Cubic Pt3Sb2Se2 from first principles

Pt3Sb2Se2 was derived from Pt3Bi2Se2 (I213) by replacing Bi by Sb.

How was it computed?
The geometry is from PBE (GPAW, 550 eV cutoff) under symmetry constraints. Values from the machine-learned potential MACE-MPA-0 follow a separate relaxation.

Computing times, on virtual CPUs of a shared server
Method | k-points | One run
PBE (GPAW) | 5×5×5 | 3.2 min on 2 CPUs
r2SCAN (VASP) | 5×5×5 | not given
MACE-MPA-0 | n/a | under 1 s on 1 CPU
One run is the wall time to compute the 14-atom cell from scratch, at fixed geometry with those k-points, plus any analysis of its bands, orbitals and charges, which differs between methods.

The density of states is a broadened average over interpolated bands, and can be 20% or more from the value at the Fermi level itself.

What does the calculation predict?
Formation energy (eV/atom): PBE gives −0.304, MACE-MPA-0 gives −0.317
Volume per atom (Å³): PBE gives 21.72, MACE-MPA-0 gives 21.81
Density of states within 0.4 eV of E_F (states/eV per atom): PBE gives 0.30

It has no band gap in PBE, and the states at the Fermi level are mainly Pt d and Sb p.

What is known of its stability?
At 0 K, MACE-MPA-0 finds a vibration that is very soft or unstable.

Where are the atoms?
The crystal is cubic (I213). Its primitive cell in extended XYZ format, in Å:
14
Lattice="0 4.2362 -5.9909 0 4.2362 5.9909 5.9909 -4.2362 0" pbc="T T T"
Se 0 4.562 -0.461
Se 2.995 0.326 3.456
Se 3.456 -0.326 -2.995
Se 5.53 3.91 0
Pt 1.82 4.236 1.176
Pt 5.669 -2.118 -0.322
Pt 4.493 0.456 1.498
Pt 1.176 4.236 -4.171
Pt 3.318 2.118 -2.673
Pt 1.498 3.781 4.493
Sb 0 2.313 2.72
Sb 2.995 -1.923 0.275
Sb 0.275 1.923 -2.995
Sb 2.72 1.923 0